Computed properties of In2GaPAs2 (I-4m2)

The starting structure is that of InAs (F-43m), with 1/3 of the In replaced by Ga and 1/3 of the As replaced by P in one ordered arrangement.

How was it computed?
VASP relaxed the cell in PBE, with PBE PAW potentials (P, Ga_d, As, In_d), a 520 eV cutoff, Gaussian smearing of 0.02 eV. That geometry also served for the hybrid HSE06+D3(BJ) (VASP). A copy was also relaxed with the machine-learned potential PET-OMat-S+D3(BJ).

Computing times, on virtual CPUs of a shared server
Method | k-points | One run
PBE (VASP) | 6×6×6 | not given
r2SCAN+D3(BJ) (GPAW) | 6×6×6 | 6.8 min on 4 CPUs
HSE06+D3(BJ) (VASP) | 3×3×3 | not given
PET-OMat-S+D3(BJ) | n/a | under 1 s on 1 CPU
One run is the wall time to compute the 6-atom cell from scratch, at fixed geometry with those k-points, plus any analysis of its bands, orbitals and charges, which differs between methods.

The formation energy's elemental references include orthorhombic P.

Where are the atoms?
data_In2GaPAs2
_symmetry_space_group_name_H-M 'I-4m2'
_symmetry_Int_Tables_number 119
_cell_length_a 4.216
_cell_length_b 4.216
_cell_length_c 17.937
_cell_angle_alpha 90
_cell_angle_beta 90
_cell_angle_gamma 90
loop_
_atom_site_label
_atom_site_fract_x
_atom_site_fract_y
_atom_site_fract_z
P1 0 0 0
Ga1 0.5 0 0.25
As1 0 0 0.327
In1 0 0.5 0.0832

In has 2 As at 2.65 and 2 P at 2.58 Å; Ga has 4 As at 2.52 Å.

What is known of its stability?
At 0 K, PBE finds no imaginary vibration at the zone centre.

What does the calculation predict?
Property | PBE | HSE06+D3(BJ) | PET-OMat-S+D3(BJ)
Band gap (eV) | 0.00 | 0.66 | n/a
Formation energy (eV/atom) | −0.259 | n/a | −0.201
Volume per atom (Å³) | 26.57 | n/a | 25.65
Bulk modulus (GPa) | 55 | n/a | 61
Highest TO phonon at Γ (cm⁻¹) | 296 | n/a | 312

It has no band gap in PBE. The tight-binding model GFN1-xTB has no result, as it failed a test of convergence.